Relaxed structures: MgWO4

In MgWO4, one O atom in 16 (next to 1 W) was replaced by P, S or Se. All runs used one cell of 24 atoms, in which the atoms and the lattice relaxed.

MgWO4 (P2/c), relaxed in HISS (our DFT code):
{"group": "P2/c", "cell": {"a": 4.673, "b": 5.651, "c": 4.903, "beta": 90.71}, "sites": [["Mg", "2e", 0, 0.1722, 0.75], ["O", "4g", 0.2442, 0.1247, 0.1013], ["O", "4g", 0.2863, 0.3928, 0.5627], ["W", "2f", 0.5, 0.3184, 0.25]]}

P substituting for O (next to 1 W) in MgWO4 (P2/c), 1 in 16, spin-polarized, relaxed in HSE06 (our DFT code):
24
Lattice="-4.7563 -0.3183 -4.9461 4.8861 0.5837 -4.9183 4.2794 -5.8272 0.1566" pbc="T T T"
W 2.287 -3.687 -8.569
Mg -0.188 -0.987 -8.396
O 3.443 -4.826 -7.784
O 3.239 -1.937 -7.588
O 1.252 -3.276 -7.064
O 1 -0.519 -6.647
Mg 4.786 -4.357 -6.202
W 2.243 -1.668 -5.999
O 3.285 -3.348 -5.263
O -1.89 -0.876 -5.175
O -1.52 -3.718 -5.107
O 3.349 -0.649 -5.126
P 1.149 -5.625 -4.495
O 1.146 -2.257 -4.535
O 5.934 -1.777 -4.546
O 5.931 -4.419 -4.447
W 2.306 -3.859 -3.724
Mg -0.418 -1.186 -3.599
O 3.542 -4.984 -2.935
O 3.379 -2.152 -2.463
O 1.207 -3.596 -2.066
O 0.91 -0.92 -2.066
Mg 4.553 -4.107 -1.463
W 1.985 -2.01 -1.233

P substituting for O (next to 1 W) in MgWO4 (P2/c), 1 in 16, spin-polarized, relaxed in PBEsol (our DFT code):
24
Lattice="-4.7561 -0.2978 -4.9828 4.8428 0.535 -4.9126 4.2971 -5.7662 0.1608" pbc="T T T"
W 2.218 -3.681 -8.623
Mg -0.211 -0.971 -8.476
O 3.42 -4.798 -7.833
O 3.208 -1.947 -7.647
O 1.215 -3.308 -7.069
O 0.948 -0.549 -6.687
Mg 4.72 -4.359 -6.217
W 2.228 -1.677 -6.048
O 3.251 -3.329 -5.284
O -1.523 -3.7 -5.2
O -1.862 -0.854 -5.16
O 3.358 -0.619 -5.214
O 5.855 -4.467 -4.45
O 1.153 -2.21 -4.513
O 5.902 -1.812 -4.532
P 1.166 -5.589 -4.392
W 2.288 -3.765 -3.693
Mg -0.365 -1.144 -3.592
O 3.542 -4.903 -2.947
O 3.366 -2.094 -2.534
O 1.147 -3.518 -2.069
O 0.937 -0.774 -1.999
Mg 4.612 -4.31 -1.396
W 2.03 -1.969 -1.237

P substituting for O (next to 1 W) in MgWO4 (P2/c), 1 in 16, spin-polarized, relaxed in r2SCAN (our DFT code):
24
Lattice="-4.7538 -0.3017 -5.002 4.8233 0.5158 -4.9135 4.2992 -5.7919 0.1545" pbc="T T T"
W 2.2 -3.731 -8.637
Mg -0.224 -0.99 -8.488
O 3.393 -4.847 -7.839
O 3.198 -1.97 -7.652
O 1.199 -3.338 -7.096
O 0.947 -0.561 -6.702
Mg 4.715 -4.397 -6.236
W 2.224 -1.683 -6.057
O 3.262 -3.351 -5.3
O -1.523 -3.721 -5.205
O -1.858 -0.865 -5.189
O 3.345 -0.633 -5.217
P 1.18 -5.615 -4.451
O 5.842 -4.504 -4.454
O 1.148 -2.232 -4.538
O 5.876 -1.844 -4.536
W 2.298 -3.817 -3.725
Mg -0.368 -1.155 -3.616
O 3.531 -4.944 -2.935
O 3.347 -2.093 -2.521
O 1.173 -3.537 -2.077
O 0.925 -0.812 -2.023
Mg 4.587 -4.313 -1.396
W 2.008 -1.981 -1.24

P substituting for O (next to 1 W) in MgWO4 (P2/c), 1 in 16, spin-polarized, relaxed in HISS (our DFT code):
24
Lattice="-4.7353 -0.3046 -4.9432 4.8542 0.5719 -4.9064 4.2687 -5.7986 0.1629" pbc="T T T"
W 2.266 -3.664 -8.557
Mg -0.197 -0.969 -8.393
O 3.42 -4.793 -7.775
O 3.21 -1.929 -7.584
O 1.237 -3.265 -7.05
O 0.983 -0.524 -6.635
Mg 4.761 -4.34 -6.189
W 2.227 -1.66 -5.994
O 3.267 -3.326 -5.262
O -1.884 -0.862 -5.157
O -1.515 -3.689 -5.112
O 3.332 -0.642 -5.138
P 1.154 -5.598 -4.455
O 1.15 -2.239 -4.522
O 5.901 -1.784 -4.532
O 5.9 -4.409 -4.433
W 2.314 -3.825 -3.711
Mg -0.403 -1.171 -3.59
O 3.536 -4.952 -2.922
O 3.342 -2.128 -2.475
O 1.208 -3.564 -2.061
O 0.908 -0.902 -2.04
Mg 4.552 -4.146 -1.431
W 1.981 -1.994 -1.223

S substituting for O (next to 1 W) in MgWO4 (P2/c), 1 in 16, relaxed in HSE06 (our DFT code):
24
Lattice="-4.746 -0.2271 -4.8532 4.9951 0.3028 -4.9339 4.552 -5.7943 0" pbc="T T T"
W 2.468 -3.9 -8.563
Mg 0.006 -1.189 -8.351
O 3.607 -5.013 -7.741
O 3.536 -2.16 -7.594
O 1.447 -3.351 -7.08
O 1.276 -0.63 -6.746
Mg 4.969 -4.509 -6.235
W 2.511 -1.761 -6.072
O -1.202 -1.059 -5.31
O 3.447 -3.474 -5.226
O 3.628 -0.745 -5.207
O -1.48 -3.742 -5.104
O 1.419 -2.277 -4.553
O 6.221 -1.988 -4.62
S 0.944 -5.317 -4.547
O 6.028 -4.716 -4.465
W 2.364 -3.908 -3.721
Mg -0.119 -1.19 -3.589
O 3.567 -5.071 -3.016
O 3.514 -2.397 -2.623
O 1.364 -3.536 -2.14
O 1.236 -0.824 -2.132
Mg 4.57 -4.015 -1.64
W 2.293 -1.852 -1.171

S substituting for O (next to 1 W) in MgWO4 (P2/c), 1 in 16, relaxed in PBEsol (our DFT code):
24
Lattice="-4.7533 -0.2134 -4.8862 4.9678 0.2627 -4.9322 4.5719 -5.7386 0.0012" pbc="T T T"
W 2.436 -3.901 -8.588
Mg -0.02 -1.18 -8.384
O 3.595 -5.017 -7.768
O 3.527 -2.17 -7.644
O 1.433 -3.351 -7.087
O 1.262 -0.633 -6.78
Mg 4.927 -4.529 -6.228
W 2.519 -1.758 -6.108
O -1.174 -0.999 -5.358
O 3.448 -3.447 -5.243
O 3.643 -0.717 -5.248
O -1.483 -3.706 -5.143
S 0.942 -5.281 -4.561
O 1.422 -2.243 -4.561
O 6.201 -2.009 -4.604
O 5.984 -4.751 -4.446
W 2.352 -3.857 -3.717
Mg -0.092 -1.137 -3.631
O 3.558 -5.056 -3.033
O 3.509 -2.377 -2.625
O 1.351 -3.494 -2.128
O 1.23 -0.78 -2.129
Mg 4.567 -4.063 -1.632
W 2.299 -1.817 -1.162

S substituting for O (next to 1 W) in MgWO4 (P2/c), 1 in 16, relaxed in r2SCAN (our DFT code):
24
Lattice="-4.7471 -0.2115 -4.8885 4.9657 0.2415 -4.938 4.5827 -5.7636 -0.0119" pbc="T T T"
W 2.438 -3.947 -8.603
Mg -0.003 -1.199 -8.401
O 3.597 -5.05 -7.778
O 3.541 -2.181 -7.645
O 1.444 -3.384 -7.112
O 1.268 -0.659 -6.792
Mg 4.929 -4.573 -6.24
W 2.533 -1.772 -6.118
O -1.171 -1.007 -5.357
O 3.64 -0.732 -5.251
O 3.46 -3.47 -5.249
O -1.477 -3.72 -5.145
S 0.955 -5.297 -4.596
O 1.429 -2.264 -4.573
O 6.201 -2.045 -4.623
O 5.99 -4.799 -4.463
W 2.356 -3.889 -3.729
Mg -0.079 -1.136 -3.636
O 3.567 -5.069 -3.034
O 3.524 -2.391 -2.623
O 1.359 -3.528 -2.145
O 1.245 -0.811 -2.141
Mg 4.557 -4.047 -1.64
W 2.31 -1.83 -1.168

S substituting for O (next to 1 W) in MgWO4 (P2/c), 1 in 16, relaxed in HISS (our DFT code):
24
Lattice="-4.7298 -0.2199 -4.8451 4.973 0.2916 -4.9207 4.5428 -5.7541 0.0005" pbc="T T T"
W 2.458 -3.877 -8.543
Mg 0.002 -1.182 -8.336
O 3.59 -4.985 -7.727
O 3.519 -2.152 -7.584
O 1.445 -3.333 -7.063
O 1.274 -0.63 -6.733
Mg 4.943 -4.496 -6.212
W 2.505 -1.75 -6.062
O -1.196 -1.043 -5.309
O 3.434 -3.448 -5.212
O 3.619 -0.736 -5.211
O -1.477 -3.713 -5.098
O 6.202 -1.984 -4.607
S 0.944 -5.272 -4.528
O 1.423 -2.254 -4.543
O 6.005 -4.697 -4.443
W 2.359 -3.878 -3.709
Mg -0.111 -1.17 -3.588
O 3.553 -5.037 -3.011
O 3.497 -2.381 -2.62
O 1.364 -3.508 -2.132
O 1.233 -0.813 -2.116
Mg 4.561 -4.011 -1.629
W 2.287 -1.839 -1.169

S substituting for O (next to 1 W) in MgWO4 (P2/c), 1 in 16, relaxed in LDA (SIESTA):
24
Lattice="-4.7279 -0.1425 -4.9822 4.8078 0.1231 -4.8973 4.6045 -5.6328 0.025" pbc="T T T"
W 2.309 -3.914 -8.626
Mg -0.109 -1.175 -8.515
O 3.505 -5.016 -7.839
O 3.404 -2.226 -7.738
O 1.335 -3.41 -7.093
O 1.16 -0.702 -6.866
Mg 4.752 -4.616 -6.19
W 2.453 -1.768 -6.185
O -1.145 -0.849 -5.457
O 3.592 -0.62 -5.442
O 3.434 -3.344 -5.257
O -1.465 -3.562 -5.249
O 1.427 -2.169 -4.58
S 1.035 -5.155 -4.505
O 6.046 -2.137 -4.529
O 5.848 -4.875 -4.401
W 2.388 -3.708 -3.668
Mg -0.025 -1.034 -3.725
O 3.562 -4.963 -3.056
O 3.41 -2.266 -2.631
O 1.339 -3.398 -2.092
O 1.144 -0.71 -2.036
Mg 4.53 -4.447 -1.449
W 2.281 -1.763 -1.126

Se substituting for O (next to 1 W) in MgWO4 (P2/c), 1 in 16, relaxed in HSE06 (our DFT code):
24
Lattice="-4.7622 -0.2223 -4.8365 5.0319 0.3568 -4.9331 4.5512 -5.9209 0.0218" pbc="T T T"
W 2.504 -3.901 -8.522
Mg -0.003 -1.227 -8.294
O 3.624 -5.015 -7.683
O 3.536 -2.138 -7.561
O 1.452 -3.336 -7.058
O 1.273 -0.606 -6.702
Mg 5.038 -4.524 -6.224
W 2.492 -1.759 -6.036
O -1.225 -1.144 -5.298
O 3.48 -3.499 -5.214
O -1.487 -3.789 -5.058
O 3.608 -0.767 -5.14
Se 0.931 -5.468 -4.552
O 6.227 -2 -4.617
O 6.091 -4.721 -4.454
O 1.417 -2.331 -4.546
W 2.432 -3.957 -3.715
Mg -0.153 -1.251 -3.581
O 3.617 -5.13 -3.008
O 3.524 -2.449 -2.619
O 1.234 -0.906 -2.164
O 1.399 -3.604 -2.119
Mg 4.58 -3.992 -1.645
W 2.256 -1.924 -1.161

Se substituting for O (next to 1 W) in MgWO4 (P2/c), 1 in 16, relaxed in PBEsol (our DFT code):
24
Lattice="-4.7839 -0.2306 -4.8668 5.0154 0.3569 -4.9248 4.5433 -5.8225 0.0356" pbc="T T T"
W 2.45 -3.868 -8.536
Mg -0.068 -1.169 -8.292
O 3.591 -4.995 -7.702
O 3.521 -2.12 -7.594
O 1.424 -3.305 -7.047
O 1.255 -0.575 -6.723
Mg 4.991 -4.473 -6.214
W 2.494 -1.729 -6.057
O -1.205 -1.104 -5.332
O 3.462 -3.445 -5.225
O 3.619 -0.718 -5.164
O -1.524 -3.763 -5.093
Se 0.9 -5.404 -4.557
O 6.203 -1.963 -4.576
O 1.406 -2.271 -4.538
O 6.033 -4.686 -4.425
W 2.393 -3.876 -3.705
Mg -0.149 -1.192 -3.601
O 3.589 -5.087 -3.024
O 3.507 -2.405 -2.611
O 1.23 -0.839 -2.167
O 1.368 -3.534 -2.102
Mg 4.56 -3.975 -1.656
W 2.248 -1.859 -1.132

Se substituting for O (next to 1 W) in MgWO4 (P2/c), 1 in 16, relaxed in r2SCAN (our DFT code):
24
Lattice="-4.7766 -0.2223 -4.8707 5.0096 0.3281 -4.9299 4.5613 -5.8599 0.0226" pbc="T T T"
W 2.457 -3.92 -8.549
Mg -0.048 -1.194 -8.322
O 3.593 -5.036 -7.707
O 3.53 -2.14 -7.597
O 1.435 -3.343 -7.072
O 1.258 -0.604 -6.737
Mg 4.998 -4.527 -6.225
W 2.499 -1.746 -6.069
O -1.208 -1.113 -5.331
O 3.48 -3.476 -5.229
O 3.614 -0.737 -5.174
O -1.511 -3.777 -5.096
Se 0.921 -5.422 -4.583
O 1.415 -2.295 -4.555
O 6.201 -2.01 -4.601
O 6.044 -4.746 -4.44
W 2.413 -3.916 -3.717
Mg -0.135 -1.2 -3.609
O 3.605 -5.11 -3.017
O 3.523 -2.423 -2.616
O 1.242 -0.871 -2.175
O 1.381 -3.571 -2.119
Mg 4.564 -3.988 -1.65
W 2.259 -1.884 -1.146

Se substituting for O (next to 1 W) in MgWO4 (P2/c), 1 in 16, relaxed in HISS (our DFT code):
24
Lattice="-4.7461 -0.2209 -4.8239 5.0154 0.3507 -4.9207 4.5383 -5.8835 0.0193" pbc="T T T"
W 2.495 -3.88 -8.502
Mg -0.002 -1.22 -8.275
O 3.609 -4.988 -7.669
O 3.523 -2.131 -7.547
O 1.452 -3.318 -7.041
O 1.275 -0.606 -6.685
Mg 5.019 -4.507 -6.205
W 2.491 -1.751 -6.023
O -1.22 -1.138 -5.29
O 3.466 -3.477 -5.202
O -1.487 -3.771 -5.051
O 3.602 -0.762 -5.138
O 6.214 -1.992 -4.606
Se 0.928 -5.429 -4.536
O 1.421 -2.312 -4.534
O 6.07 -4.697 -4.436
W 2.421 -3.933 -3.707
Mg -0.146 -1.233 -3.575
O 3.602 -5.096 -3.004
O 3.509 -2.437 -2.615
O 1.397 -3.58 -2.115
O 1.232 -0.897 -2.148
Mg 4.569 -3.974 -1.642
W 2.253 -1.914 -1.161

Se substituting for O (next to 1 W) in MgWO4 (P2/c), 1 in 16, relaxed in LDA (SIESTA):
24
Lattice="-4.7542 -0.1981 -4.8826 4.9526 0.2664 -4.908 4.5664 -5.6911 0.0185" pbc="T T T"
W 2.406 -3.872 -8.546
Mg -0.073 -1.182 -8.306
O 3.58 -4.966 -7.715
O 3.516 -2.141 -7.64
O 1.428 -3.294 -7.041
O 1.258 -0.601 -6.76
Mg 4.914 -4.484 -6.175
W 2.531 -1.722 -6.102
O -1.129 -0.995 -5.381
O 3.465 -3.372 -5.221
O 3.631 -0.673 -5.215
O -1.522 -3.656 -5.127
Se 0.933 -5.303 -4.588
O 1.432 -2.217 -4.549
O 6.141 -2.038 -4.543
O 5.947 -4.756 -4.382
W 2.376 -3.762 -3.681
Mg -0.069 -1.098 -3.66
O 3.561 -5.01 -3.04
O 3.486 -2.361 -2.585
O 1.241 -0.783 -2.174
O 1.349 -3.436 -2.096
Mg 4.525 -3.974 -1.64
W 2.25 -1.777 -1.099
